Relaxed structures: NaScAg2As2

In NaScAg2As2, one Sc atom in 6 was replaced by Ca, Zr or Hf. All runs used one cell of 36 atoms, in which the atoms and the lattice relaxed.

Ca substituting for Sc in NaScAg2As2 (P-62m), 1 in 6, relaxed in PBE (Quantum ESPRESSO):
{"group": "Amm2", "cell": {"a": 16.957, "b": 12.269, "c": 7.043}, "sites": [["Ag", "4c", 0.123, 0, 0.2542], ["Ag", "4c", 0.371, 0, 0.2586], ["Ag", "8f", 0.1239, 0.1277, 0.8723], ["Ag", "8f", 0.3758, 0.1224, 0.8725], ["As", "2a", 0, 0, 0.9983], ["As", "2b", 0.5, 0, 0.0293], ["As", "4c", 0.2461, 0, 0.9984], ["As", "8f", 0.1097, 0.1666, 0.499], ["As", "8f", 0.3856, 0.174, 0.4968], ["Ca", "2b", 0.5, 0, 0.5877], ["Na", "4c", 0.2504, 0, 0.5792], ["Na", "8f", 0.251, 0.2109, 0.209], ["Sc", "2a", 0, 0, 0.5916], ["Sc", "4d", 0, 0.204, 0.2031], ["Sc", "4e", 0.5, 0.2061, 0.2037]]}

Zr substituting for Sc in NaScAg2As2 (P-62m), 1 in 6, spin-polarized, relaxed in PBE (Quantum ESPRESSO):
{"group": "Amm2", "cell": {"a": 17.216, "b": 12.088, "c": 6.988}, "sites": [["Ag", "4c", 0.1244, 0, 0.2474], ["Ag", "4c", 0.3754, 0, 0.2519], ["Ag", "8f", 0.1238, 0.1271, 0.875], ["Ag", "8f", 0.3765, 0.1257, 0.8746], ["As", "2a", 0, 0, 0.9908], ["As", "2b", 0.5, 0, 0.0014], ["As", "4c", 0.25, 0, 0.9999], ["As", "8f", 0.1104, 0.1649, 0.5005], ["As", "8f", 0.3901, 0.1667, 0.5006], ["Na", "4c", 0.2501, 0, 0.5766], ["Na", "8f", 0.2507, 0.2119, 0.2124], ["Sc", "2b", 0.5, 0, 0.5934], ["Sc", "4d", 0, 0.2038, 0.2057], ["Sc", "4e", 0.5, 0.2035, 0.2042], ["Zr", "2a", 0, 0, 0.591]]}

Hf substituting for Sc in NaScAg2As2 (P-62m), 1 in 6, relaxed in PBE (Quantum ESPRESSO):
{"group": "Amm2", "cell": {"a": 17.226, "b": 12.065, "c": 6.994}, "sites": [["Ag", "4c", 0.123, 0, 0.2474], ["Ag", "4c", 0.3756, 0, 0.2512], ["Ag", "8f", 0.1244, 0.1276, 0.8765], ["Ag", "8f", 0.3766, 0.1253, 0.8732], ["As", "2a", 0, 0, 0.9834], ["As", "2b", 0.5, 0, 0.0004], ["As", "4c", 0.2497, 0, 0.0007], ["As", "8f", 0.1099, 0.1644, 0.5027], ["As", "8f", 0.39, 0.1669, 0.4997], ["Hf", "2a", 0, 0, 0.59], ["Na", "4c", 0.2505, 0, 0.5768], ["Na", "8f", 0.2511, 0.2117, 0.213], ["Sc", "2b", 0.5, 0, 0.5925], ["Sc", "4d", 0, 0.2014, 0.2077], ["Sc", "4e", 0.5, 0.2032, 0.2029]]}
